Relaxed structures: HfCoNiSi2

Shear strain was applied to HfCoNiSi2 between [100] and [001]. The strain is the decrease of the right angle between them, in hundredths of a radian. Only the atoms relaxed in the strained cells.

HfCoNiSi2 (I-4m2), +0.75% shear strain between [100] and [001], spin-polarized, relaxed in PBEsol (VASP):
{"group": "Cm", "cell": {"a": 10.286, "b": 3.688, "c": 3.688, "beta": 110.58}, "sites": [["Co", "2a", 0.25, 0.5, 0.2491], ["Hf", "2a", 0.5, 0.5, 0.0001], ["Ni", "2a", 0.25, 0, 0.7508], ["Si", "2a", 0.1192, 0.5, 0.6198], ["Si", "2a", 0.3808, 0, 0.3802]]}

HfCoNiSi2 (I-4m2), +1.5% shear strain between [100] and [001], spin-polarized, relaxed in PBEsol (VASP):
{"group": "Cm", "cell": {"a": 10.26, "b": 3.688, "c": 3.688, "beta": 110.2}, "sites": [["Co", "2a", 0.25, 0.5, 0.2483], ["Hf", "2a", 0.5, 0.5, 0.0001], ["Ni", "2a", 0.25, 0, 0.7516], ["Si", "2a", 0.1192, 0.5, 0.6204], ["Si", "2a", 0.3808, 0, 0.3796]]}

HfCoNiSi2 (I-4m2), +2.25% shear strain between [100] and [001], spin-polarized, relaxed in PBEsol (VASP):
{"group": "Cm", "cell": {"a": 10.235, "b": 3.688, "c": 3.688, "beta": 109.83}, "sites": [["Co", "2a", 0.25, 0.5, 0.2474], ["Hf", "2a", 0.5, 0.5, 0.0002], ["Ni", "2a", 0.25, 0, 0.7524], ["Si", "2a", 0.1192, 0.5, 0.621], ["Si", "2a", 0.3808, 0, 0.379]]}
